Relaxed structures: ZnNbF6

One point defect at a time was put into ZnNbF6: Nb vacancy; F interstitial. The perfect cell has 32 atoms. Its lattice was held, and the atoms relaxed.

ZnNbF6 (R-3), relaxed in PBEsol:
{"group": "R-3", "cell": {"a": 5.251, "c": 14.009}, "sites": [["F", "18f", 0.0057, 0.3905, 0.2492], ["Nb", "3b", 0, 0, 0.5], ["Zn", "3a", 0, 0, 0]]}

A neutral Nb vacancy in ZnNbF6 (R-3), 32-atom cell, relaxed in r2SCAN:
{"group": "R-3", "cell": {"a": 10.239, "c": 14.162}, "sites": [["F", "18f", 0.0011, 0.208, 0.6051], ["F", "18f", 0.0021, 0.6788, 0.2285], ["F", "18f", 0.0212, 0.8443, 0.7566], ["F", "18f", 0.0363, 0.1775, 0.9216], ["Nb", "9d", 0, 0.5, 0.5], ["Zn", "3a", 0, 0, 0], ["Zn", "9e", 0, 0.5, 0]]}

A neutral Nb vacancy in ZnNbF6 (R-3), 32-atom cell, relaxed in PBEsol:
{"group": "R-3", "cell": {"a": 10.502, "c": 14.009}, "sites": [["F", "18f", 0.0005, 0.3202, 0.773], ["F", "18f", 0.0062, 0.7969, 0.397], ["F", "18f", 0.0274, 0.8427, 0.7528], ["F", "18f", 0.0416, 0.1774, 0.9214], ["Nb", "9d", 0, 0.5, 0.5], ["Zn", "3a", 0, 0, 0], ["Zn", "9e", 0, 0.5, 0]]}

A neutral F interstitial in ZnNbF6 (R-3), 32-atom cell, relaxed in r2SCAN:
33
Lattice="-5.1196 -2.9558 4.7206 -5.1196 2.9558 -4.7206 0 -5.9116 -4.7206" pbc="T T T"
Nb -5.091 -0.062 -7.062
F -7.111 -2.953 -6.107
F -4.084 -1.352 -5.954
F -4.026 -4.659 -5.832
Zn -7.587 -1.611 -4.682
F -5.847 -1.86 -3.724
F -8.77 -2.898 -3.648
F -8.544 -6.111 -3.463
F -0.644 -4.494 -3.495
F -3.122 0.074 -3.519
F -6.489 -4.169 -3.381
F -3.443 -2.707 -3.433
F -5.861 1.544 -3.387
F -4.326 -4.971 -3.103
F -7.991 -0.442 -3.103
Nb -5.104 -3.236 -2.472
Nb -7.554 1.319 -2.36
Nb -7.592 -7.39 -2.308
F -4.702 -1.525 -1.506
F -4.084 -7.669 -1.239
F -1.534 0.162 -1.165
F -6.945 -5.967 -1.102
F -6.583 -3.159 -1.114
F -1.495 -3.193 -1.12
F -9.55 -1.602 -1.124
F -4.138 -3.94 -0.877
F -6.631 0.327 -0.937
Zn -7.626 -4.413 0.039
Zn -4.937 -0.184 -0.006
Zn -10.156 -0.061 0.041
F -3.255 -1.086 0.693
F -6.041 -4.633 1.299
F -6.002 -1.319 1.261

A neutral F interstitial in ZnNbF6 (R-3), 32-atom cell, relaxed in PBEsol:
33
Lattice="-5.2511 -3.0317 4.6697 -5.2511 3.0317 -4.6697 0 -6.0634 -4.6697" pbc="T T T"
F -7.424 -2.987 -6.14
F -4.1 -1.307 -5.902
F -4.092 -4.883 -5.84
Zn -7.78 -1.632 -4.69
Zn -2.581 -1.553 -4.587
F -6.039 -2.025 -3.764
F -9.011 -2.867 -3.651
F -0.521 -4.62 -3.452
F -3.116 0.047 -3.465
F -8.767 -6.365 -3.438
F -3.64 -2.732 -3.37
F -6.07 1.627 -3.374
F -4.569 -5 -3.173
F -6.793 -4.239 -3.138
F -8.058 -0.42 -3.095
Nb -5.31 -3.308 -2.426
Nb -7.763 -7.607 -2.284
Nb -10.422 -3.108 -2.322
Nb -7.728 1.345 -2.33
F -4.975 -1.55 -1.511
F -4.123 -7.936 -1.242
F -9.808 -1.637 -1.152
F -1.518 0.208 -1.151
F -1.44 -3.331 -1.106
F -7.222 -6.182 -1.042
F -4.16 -3.962 -0.939
F -6.624 -3.322 -0.915
F -6.748 0.465 -0.883
Zn -5.059 -0.205 -0.024
Zn -10.391 -0.085 0.03
F -3.395 -1.065 0.738
F -6.244 -4.874 1.317
F -6.174 -1.292 1.268
